Relaxed structures: MgTi4O8

Biaxial strain was applied to MgTi4O8 in the (0001) plane. Positive strain is tensile. Indices refer to the conventional cell of the ordered crystal (R-3m). The atoms and the rest of the lattice relaxed, so that the only stress is the imposed one.

MgTi4O8 (R-3m), relaxed in r2SCAN (VASP):
{"group": "R-3m", "cell": {"a": 5.986, "c": 14.138}, "sites": [["Mg", "3a", 0, 0, 0], ["O", "6c", 0, 0, 0.2652], ["O", "18h", 0.0233, 0.5117, 0.257], ["Ti", "3b", 0, 0, 0.5], ["Ti", "9e", 0, 0.5, 0]]}

MgTi4O8 (R-3m), -1.6% biaxial strain in the (0001) plane, relaxed in r2SCAN (VASP):
{"group": "R-3m", "cell": {"a": 5.891, "c": 14.297}, "sites": [["Mg", "3a", 0, 0, 0], ["O", "6c", 0, 0, 0.265], ["O", "18h", 0.021, 0.5105, 0.2566], ["Ti", "3b", 0, 0, 0.5], ["Ti", "9e", 0, 0.5, 0]]}

MgTi4O8 (R-3m), -1.6% biaxial strain in the (0001) plane, relaxed in PBEsol (VASP):
{"group": "R-3m", "cell": {"a": 5.861, "c": 14.236}, "sites": [["Mg", "3a", 0, 0, 0], ["O", "6c", 0, 0, 0.2645], ["O", "18h", 0.0211, 0.5105, 0.2558], ["Ti", "3b", 0, 0, 0.5], ["Ti", "9e", 0, 0.5, 0]]}

MgTi4O8 (R-3m), -0.8% biaxial strain in the (0001) plane, relaxed in r2SCAN (VASP):
{"group": "R-3m", "cell": {"a": 5.938, "c": 14.218}, "sites": [["Mg", "3a", 0, 0, 0], ["O", "6c", 0, 0, 0.2651], ["O", "18h", 0.0222, 0.5111, 0.2568], ["Ti", "3b", 0, 0, 0.5], ["Ti", "9e", 0, 0.5, 0]]}

MgTi4O8 (R-3m), -0.8% biaxial strain in the (0001) plane, relaxed in PBEsol (VASP):
{"group": "R-3m", "cell": {"a": 5.908, "c": 14.155}, "sites": [["Mg", "3a", 0, 0, 0], ["O", "6c", 0, 0, 0.2647], ["O", "18h", 0.0222, 0.5111, 0.256], ["Ti", "3b", 0, 0, 0.5], ["Ti", "9e", 0, 0.5, 0]]}

MgTi4O8 (R-3m), +0.8% biaxial strain in the (0001) plane, relaxed in r2SCAN (VASP):
{"group": "R-3m", "cell": {"a": 6.034, "c": 14.057}, "sites": [["Mg", "3a", 0, 0, 0], ["O", "6c", 0, 0, 0.2652], ["O", "18h", 0.0245, 0.5122, 0.2572], ["Ti", "3b", 0, 0, 0.5], ["Ti", "9e", 0, 0.5, 0]]}

MgTi4O8 (R-3m), +0.8% biaxial strain in the (0001) plane, relaxed in PBEsol (VASP):
{"group": "R-3m", "cell": {"a": 6.003, "c": 13.992}, "sites": [["Mg", "3a", 0, 0, 0], ["O", "6c", 0, 0, 0.2648], ["O", "18h", 0.0244, 0.5122, 0.2565], ["Ti", "3b", 0, 0, 0.5], ["Ti", "9e", 0, 0.5, 0]]}

MgTi4O8 (R-3m), +1.6% biaxial strain in the (0001) plane, relaxed in r2SCAN (VASP):
{"group": "R-3m", "cell": {"a": 6.082, "c": 13.975}, "sites": [["Mg", "3a", 0, 0, 0], ["O", "6c", 0, 0, 0.2652], ["O", "18h", 0.0256, 0.5128, 0.2574], ["Ti", "3b", 0, 0, 0.5], ["Ti", "9e", 0, 0.5, 0]]}

MgTi4O8 (R-3m), +1.6% biaxial strain in the (0001) plane, relaxed in PBEsol (VASP):
{"group": "R-3m", "cell": {"a": 6.051, "c": 13.908}, "sites": [["Mg", "3a", 0, 0, 0], ["O", "6c", 0, 0, 0.2648], ["O", "18h", 0.0256, 0.5128, 0.2567], ["Ti", "3b", 0, 0, 0.5], ["Ti", "9e", 0, 0.5, 0]]}

MgTi4O8 (R-3m), +1.6% biaxial strain in the (0001) plane, other dimensions held, relaxed in r2SCAN (VASP):
{"group": "R-3m", "cell": {"a": 6.082, "c": 14.145}, "sites": [["Mg", "3a", 0, 0, 0], ["O", "6c", 0, 0, 0.2661], ["O", "18h", 0.0264, 0.5132, 0.2577], ["Ti", "3b", 0, 0, 0.5], ["Ti", "9e", 0, 0.5, 0]]}

MgTi4O8 (R-3m), +1.6% biaxial strain in the (0001) plane, other dimensions held, relaxed in PBEsol (VASP):
{"group": "R-3m", "cell": {"a": 6.051, "c": 14.074}, "sites": [["Mg", "3a", 0, 0, 0], ["O", "6c", 0, 0, 0.2657], ["O", "18h", 0.0265, 0.5132, 0.257], ["Ti", "3b", 0, 0, 0.5], ["Ti", "9e", 0, 0.5, 0]]}
